CuAlO2 (P4mm)

CuAlO2 was derived from CuGaO2 (P4mm; itself made from SnO by substitution) by replacing Ga by In, then replacing In by Al.

Quantum ESPRESSO relaxed the cell in PBE, with GBRV 1.5 ultrasoft PBE pseudopotentials, cutoffs of 50 Ry for the orbitals and 400 Ry for the density, and Gaussian smearing of 0.1 eV. That geometry also served for r2SCAN (GPAW). A copy was also relaxed with RPBE+U (VASP; U = 4 eV on Cu d) and the machine-learned potential MACE-MPA-0.

Computing times, on virtual CPUs of a shared server
Method | k-points | One run
PBE (Quantum ESPRESSO) | 9×9×11 | 61 s on 1 CPU
RPBE+U (VASP) | 9×9×11 | not given
r2SCAN (GPAW) | 9×9×11 | not given
MACE-MPA-0 | n/a | under 1 s on 1 CPU
One run is the wall time to compute the 4-atom cell from scratch, at fixed geometry with those k-points, plus any analysis of its bands, orbitals and charges, which differs between methods.

A machine-learned potential finds that this structure, once disturbed, distorts and gains at least 380 meV per atom. The density of states is a broadened average over interpolated bands, and can be 20% or more from the value at the Fermi level itself. The orbitals' densities at the program's own Fermi level add up to more than the PBE density of states. Two such values in three are over 10% too low, and some by half. The Fermi velocity is from interpolated bands, which at times puts it 10 to 20% too low. A review of the runs doubts the density of states and mean Fermi velocity, as the average over energy may be centred away from the program's own Fermi level.

Property | Method and value
Formation energy (eV/atom) | PBE gives −1.274, MACE-MPA-0 gives −1.450
Volume per atom (Å³) | PBE gives 10.93, RPBE+U gives 11.23, MACE-MPA-0 gives 11.58
Density of states at E_F (states/eV per atom) | PBE gives 0.29, RPBE+U gives 0.14, r2SCAN gives 0.21
Highest phonon at Γ (cm⁻¹) | MACE-MPA-0 gives 719
Mean Fermi velocity (10⁵ m/s) | PBE gives 1.7, r2SCAN gives 1.7

It has no band gap in PBE, and the states at the Fermi level are mainly Cu d and O p. Local-orbital LDA in the program CP2K disagrees on the volume per atom, giving 10.06 Å³.

A sample of this composition has been made, with a cell that fits R-3m (Kang et al., 2024).

At 0 K, local-orbital LDA in the program CP2K finds it unstable, with imaginary vibration at the zone centre (down to 341i cm⁻¹).

The crystal is tetragonal (P4mm). Its primitive cell in POSCAR format:
CuAlO2
1.0
3.6327 0 0
0 3.6327 0
0 0 3.3143
O Cu Al
2 1 1
Direct
0.5 0 0.1041
0 0.5 0.1041
0.5 0.5 0.6674
0 0 0.1245